Relaxed structures: Fe2Ni

In Fe2Ni, every Ni atom was replaced by Mn, Co or Pd. Each began in the structure of Fe2Ni, and the atoms and the lattice relaxed within its symmetry.

Fe2Ni (I4/mmm), spin-polarized, relaxed in PBEsol (VASP):
{"group": "I4/mmm", "cell": {"a": 2.438, "c": 10.957}, "sites": [["Fe", "4e", 0, 0, 0.163], ["Ni", "2b", 0, 0, 0.5]]}

Fe2Co (I4/mmm), spin-polarized, not the ground state, relaxed in PBEsol (VASP):
{"group": "I4/mmm", "cell": {"a": 2.444, "c": 10.588}, "sites": [["Co", "2b", 0, 0, 0.5], ["Fe", "4e", 0, 0, 0.1625]]}

Fe2Pd (I4/mmm), held on the lattice of Fe2Ni, relaxed in PBEsol (VASP):
{"group": "I4/mmm", "cell": {"a": 2.438, "c": 10.96}, "sites": [["Fe", "4e", 0, 0, 0.1801], ["Pd", "2b", 0, 0, 0.5]]}
